Tetragonal KFeBiTaO6 from first principles

KFeBiTaO6 was modelled from KLaAlTaO6 (P4mm) by replacing Al by Bi, then replacing La by Fe.

How was it computed?
The geometry is from PBE (VASP, 520 eV cutoff) under symmetry constraints. Single-point runs followed with LAK (VASP).

Computing times, on virtual CPUs of a shared server
Method | k-points | One run
PBE (VASP) | 7×7×3 | 3.7 min on 2 CPUs
LAK (VASP) | 7×7×3 | 40 min on 2 CPUs
One run is the wall time to compute the 10-atom cell from scratch, at fixed geometry with those k-points, plus any analysis of its bands, orbitals and charges, which differs between methods.

An atom moved by 1.4 Å as the cell relaxed, so its bonds may not be those that it was built with. A machine-learned potential finds that this structure, once disturbed, distorts and gains at least 171 meV per atom. The density of states is a broadened average over interpolated bands, and can be 20% or more from the value at the Fermi level itself. PBE often misses the gap of magnetic compounds like this one. The spins were started parallel, and another order may lie lower.

Where are the atoms?
data_KFeBiTaO6
_symmetry_space_group_name_H-M 'P4mm'
_symmetry_Int_Tables_number 99
_cell_length_a 3.851
_cell_length_b 3.851
_cell_length_c 11.055
_cell_angle_alpha 90
_cell_angle_beta 90
_cell_angle_gamma 90
loop_
_atom_site_label
_atom_site_fract_x
_atom_site_fract_y
_atom_site_fract_z
O1 0 0.5 0.9979
O2 0 0 0.2876
O3 0 0.5 0.5828
O4 0 0 0.7877
Bi1 0 0 0.4751
K1 0.5 0.5 0.1836
Fe1 0.5 0.5 0.6534
Ta1 0 0 0.9511

What does the calculation predict?
Formation energy (eV/atom): PBE gives −1.593
Spin moment per atom (μB): PBE gives 0.38, LAK gives 0.35
Volume per atom (Å³): PBE gives 16.40
Density of states at E_F (states/eV per atom): PBE gives 0.37, LAK gives 0.28

It has no band gap in PBE, and the states at the Fermi level are mainly Fe d and O p. Local-orbital PBE in the program CP2K has no result, as it didn't converge within the allowed steps. The machine-learned potential PET-OMat-S has no result, as it relaxes the crystal to another structure.